Relaxed structures: Sr2Hf2SiCl5

Biaxial strain was applied to Sr2Hf2SiCl5 in the (010) plane. Positive strain is tensile. Indices refer to the conventional cell of the ordered crystal (Immm). The atoms and the rest of the lattice relaxed, so that the only stress is the imposed one.

Sr2Hf2SiCl5 (Immm), -0.5% biaxial strain in the (010) plane, relaxed in PBEsol (GPAW):
{"group": "Immm", "cell": {"a": 3.876, "b": 7.563, "c": 15.939}, "sites": [["Cl", "2d", 0, 0.5, 0], ["Cl", "8l", 0, 0.2202, 0.3409], ["Hf", "4h", 0, 0.2843, 0.5], ["Si", "2a", 0, 0, 0], ["Sr", "4i", 0, 0, 0.1819]]}

Sr2Hf2SiCl5 (Immm), +0.5% biaxial strain in the (010) plane, relaxed in PBEsol (GPAW):
{"group": "Immm", "cell": {"a": 3.915, "b": 7.511, "c": 16.099}, "sites": [["Cl", "2d", 0, 0.5, 0], ["Cl", "8l", 0, 0.2209, 0.3414], ["Hf", "4h", 0, 0.2847, 0.5], ["Si", "2a", 0, 0, 0], ["Sr", "4i", 0, 0, 0.1809]]}

Sr2Hf2SiCl5 (Immm), +1% biaxial strain in the (010) plane, relaxed in PBEsol (GPAW):
{"group": "Immm", "cell": {"a": 3.934, "b": 7.487, "c": 16.179}, "sites": [["Cl", "2d", 0, 0.5, 0], ["Cl", "8l", 0, 0.2213, 0.3417], ["Hf", "4h", 0, 0.285, 0.5], ["Si", "2a", 0, 0, 0], ["Sr", "4i", 0, 0, 0.1804]]}

Sr2Hf2SiCl5 (Immm), +1% biaxial strain in the (010) plane, other dimensions held, relaxed in PBEsol (GPAW):
{"group": "Immm", "cell": {"a": 3.934, "b": 7.536, "c": 16.179}, "sites": [["Cl", "2d", 0, 0.5, 0], ["Cl", "8l", 0, 0.222, 0.3417], ["Hf", "4h", 0, 0.2859, 0.5], ["Si", "2a", 0, 0, 0], ["Sr", "4i", 0, 0, 0.1804]]}
